Relaxed structures: Hf3ZrBi2P2

The amount of Sb in Hf3ZrBi2P2 was varied, by putting it in place of one Bi atom (next to 6 Hf) in cells of 32 and 16 atoms. In each cell the atoms and the lattice relaxed.

Hf3ZrBi2P2 (P3m1), relaxed in HSE12s (our DFT code):
{"group": "P3m1", "cell": {"a": 3.829, "c": 13.397}, "sites": [["Bi", "1a", 0, 0, 0.6502], ["Bi", "1b", "1/3", "2/3", 0.1518], ["Hf", "1a", 0, 0, 0.0006], ["Hf", "1a", 0, 0, 0.3026], ["Hf", "1b", "1/3", "2/3", 0.4991], ["P", "1c", "2/3", "1/3", 0.4008], ["P", "1c", "2/3", "1/3", 0.9034], ["Zr", "1b", "1/3", "2/3", 0.803]]}

Hf3ZrBi2P2 (P3m1), relaxed in LDA (SIESTA):
{"group": "P3m1", "cell": {"a": 3.779, "c": 13.232}, "sites": [["Bi", "1a", 0, 0, 0.6489], ["Bi", "1b", "1/3", "2/3", 0.1523], ["Hf", "1a", 0, 0, 0.0009], ["Hf", "1a", 0, 0, 0.3034], ["Hf", "1b", "1/3", "2/3", 0.4976], ["P", "1c", "2/3", "1/3", 0.4004], ["P", "1c", "2/3", "1/3", 0.9044], ["Zr", "1b", "1/3", "2/3", 0.8035]]}

Sb substituting for Bi (next to 6 Hf) in Hf3ZrBi2P2 (P3m1), 12.5% Sb, relaxed in r2SCAN (our DFT code):
{"group": "P3m1", "cell": {"a": 7.68, "c": 13.372}, "sites": [["Bi", "1b", "1/3", "2/3", 0.6492], ["Bi", "3d", 0.0008, 0.5004, 0.1521], ["Bi", "3d", 0.3338, 0.1669, 0.6493], ["Hf", "1a", 0, 0, 0.4983], ["Hf", "1b", "1/3", "2/3", 0.001], ["Hf", "1b", "1/3", "2/3", 0.3029], ["Hf", "3d", 0.3283, 0.1642, 0.3009], ["Hf", "3d", 0.3286, 0.1643, 0.003], ["Hf", "3d", 0.5005, 0.001, 0.4976], ["P", "1c", "2/3", "1/3", 0.3976], ["P", "1c", "2/3", "1/3", 0.9072], ["P", "3d", 0.1666, 0.3332, 0.9045], ["P", "3d", 0.1666, 0.3332, 0.4004], ["Sb", "1a", 0, 0, 0.1521], ["Zr", "1a", 0, 0, 0.803], ["Zr", "3d", 0.5004, 0.0008, 0.8037]]}

Sb substituting for Bi (next to 6 Hf) in Hf3ZrBi2P2 (P3m1), 12.5% Sb, relaxed in PBEsol (our DFT code):
{"group": "P3m1", "cell": {"a": 7.587, "c": 13.344}, "sites": [["Bi", "1b", "1/3", "2/3", 0.6496], ["Bi", "3d", 0.0008, 0.5004, 0.152], ["Bi", "3d", 0.3338, 0.1669, 0.6497], ["Hf", "1a", 0, 0, 0.4983], ["Hf", "1b", "1/3", "2/3", 0.0006], ["Hf", "1b", "1/3", "2/3", 0.3031], ["Hf", "3d", 0.3281, 0.1641, 0.301], ["Hf", "3d", 0.3284, 0.1642, 0.0027], ["Hf", "3d", 0.5008, 0.0016, 0.4975], ["P", "1c", "2/3", "1/3", 0.3972], ["P", "1c", "2/3", "1/3", 0.907], ["P", "3d", 0.1666, 0.3332, 0.904], ["P", "3d", 0.1666, 0.3333, 0.4006], ["Sb", "1a", 0, 0, 0.152], ["Zr", "1a", 0, 0, 0.8032], ["Zr", "3d", 0.5006, 0.0012, 0.8041]]}

Sb substituting for Bi (next to 6 Hf) in Hf3ZrBi2P2 (P3m1), 12.5% Sb, relaxed in HSE12s (our DFT code):
{"group": "P3m1", "cell": {"a": 7.651, "c": 13.366}, "sites": [["Bi", "1b", "1/3", "2/3", 0.6502], ["Bi", "3d", 0.0008, 0.5004, 0.1518], ["Bi", "3d", 0.3338, 0.1669, 0.6502], ["Hf", "1a", 0, 0, 0.4992], ["Hf", "1b", "1/3", "2/3", 0.0008], ["Hf", "1b", "1/3", "2/3", 0.3025], ["Hf", "3d", 0.3286, 0.1643, 0.3006], ["Hf", "3d", 0.3288, 0.1644, 0.0027], ["Hf", "3d", 0.5005, 0.001, 0.4985], ["P", "1c", "2/3", "1/3", 0.3979], ["P", "1c", "2/3", "1/3", 0.9062], ["P", "3d", 0.1666, 0.3332, 0.9035], ["P", "3d", 0.1666, 0.3332, 0.4007], ["Sb", "1a", 0, 0, 0.1518], ["Zr", "1a", 0, 0, 0.8029], ["Zr", "3d", 0.5004, 0.0008, 0.8036]]}

Sb substituting for Bi (next to 6 Hf) in Hf3ZrBi2P2 (P3m1), 12.5% Sb, relaxed in HSE06 (our DFT code):
{"group": "P3m1", "cell": {"a": 7.651, "c": 13.365}, "sites": [["Bi", "1b", "1/3", "2/3", 0.6501], ["Bi", "3d", 0.0008, 0.5004, 0.1519], ["Bi", "3d", 0.3338, 0.1669, 0.6501], ["Hf", "1a", 0, 0, 0.4991], ["Hf", "1b", "1/3", "2/3", 0.0008], ["Hf", "1b", "1/3", "2/3", 0.3026], ["Hf", "3d", 0.3286, 0.1643, 0.3006], ["Hf", "3d", 0.3288, 0.1644, 0.0027], ["Hf", "3d", 0.5005, 0.001, 0.4984], ["P", "1c", "2/3", "1/3", 0.3979], ["P", "1c", "2/3", "1/3", 0.9063], ["P", "3d", 0.1666, 0.3332, 0.9036], ["P", "3d", 0.1666, 0.3332, 0.4007], ["Sb", "1a", 0, 0, 0.1518], ["Zr", "1a", 0, 0, 0.8029], ["Zr", "3d", 0.5004, 0.0008, 0.8036]]}

Sb substituting for Bi (next to 6 Hf) in Hf3ZrBi2P2 (P3m1), 25% Sb, relaxed in r2SCAN (our DFT code):
16
Lattice="3.8378 0 0 -1.9189 3.3236 0 0 0 26.6702" pbc="T T T"
Hf 0 0 0.108
Sb 0 2.216 2.029
Hf 0 0 3.945
P 1.919 1.108 5.281
Hf 0 2.216 6.593
Bi 0 0 8.617
Zr 0 2.216 10.677
P 1.919 1.108 12.039
Hf 0 0 13.336
Bi 0 2.216 15.363
Hf 0 0 17.387
P 1.919 1.108 18.697
Hf 0 2.216 20.009
Bi 0 0 22.035
Zr 0 2.216 24.096
P 1.919 1.108 25.457

Sb substituting for Bi (next to 6 Hf) in Hf3ZrBi2P2 (P3m1), 25% Sb, relaxed in PBEsol (our DFT code):
16
Lattice="3.7913 0 0 -1.8957 3.2834 0 0 0 26.6052" pbc="T T T"
Hf 0 0 0.105
Sb 0 2.189 2.022
Hf 0 0 3.935
P 1.896 1.094 5.263
Hf 0 2.189 6.571
Bi 0 0 8.597
Zr 0 2.189 10.653
P 1.896 1.094 12.001
Hf 0 0 13.296
Bi 0 2.189 15.325
Hf 0 0 17.349
P 1.896 1.094 18.655
Hf 0 2.189 19.963
Bi 0 0 21.991
Zr 0 2.189 24.046
P 1.896 1.094 25.393

Sb substituting for Bi (next to 6 Hf) in Hf3ZrBi2P2 (P3m1), 25% Sb, relaxed in HSE12s (our DFT code):
16
Lattice="3.824 0 0 -1.912 3.3117 0 0 0 26.6523" pbc="T T T"
Hf 0 0 0.101
Sb 0 2.208 2.023
Hf 0 0 3.941
P 1.912 1.104 5.281
Hf 0 2.208 6.6
Bi 0 0 8.624
Zr 0 2.208 10.67
P 1.912 1.104 12.018
Hf 0 0 13.323
Bi 0 2.208 15.349
Hf 0 0 17.371
P 1.912 1.104 18.688
Hf 0 2.208 20.006
Bi 0 0 22.032
Zr 0 2.208 24.078
P 1.912 1.104 25.426

Sb substituting for Bi (next to 6 Hf) in Hf3ZrBi2P2 (P3m1), 25% Sb, relaxed in HSE06 (our DFT code):
16
Lattice="3.8235 0 0 -1.9117 3.3112 0 0 0 26.6525" pbc="T T T"
Hf 0 0 0.101
Sb 0 2.207 2.024
Hf 0 0 3.941
P 1.912 1.104 5.28
Hf 0 2.207 6.598
Bi 0 0 8.622
Zr 0 2.207 10.67
P 1.912 1.104 12.019
Hf 0 0 13.323
Bi 0 2.207 15.35
Hf 0 0 17.372
P 1.912 1.104 18.687
Hf 0 2.207 20.005
Bi 0 0 22.031
Zr 0 2.207 24.079
P 1.912 1.104 25.427

Sb substituting for Bi (next to 6 Hf) in Hf3ZrBi2P2 (P3m1), 25% Sb, relaxed in LDA (SIESTA):
16
Lattice="3.7717 0 0 -1.8859 3.2664 0 0 0 26.3346" pbc="T T T"
Hf 0 0 0.11
Sb 0 2.178 2.005
Hf 0 0 3.896
P 1.886 1.089 5.206
Hf 0 2.178 6.495
Bi 0 0 8.499
Zr 0 2.178 10.548
P 1.886 1.089 11.886
Hf 0 0 13.166
Bi 0 2.178 15.172
Hf 0 0 17.175
P 1.886 1.089 18.462
Hf 0 2.178 19.752
Bi 0 0 21.757
Zr 0 2.178 23.806
P 1.886 1.089 25.143
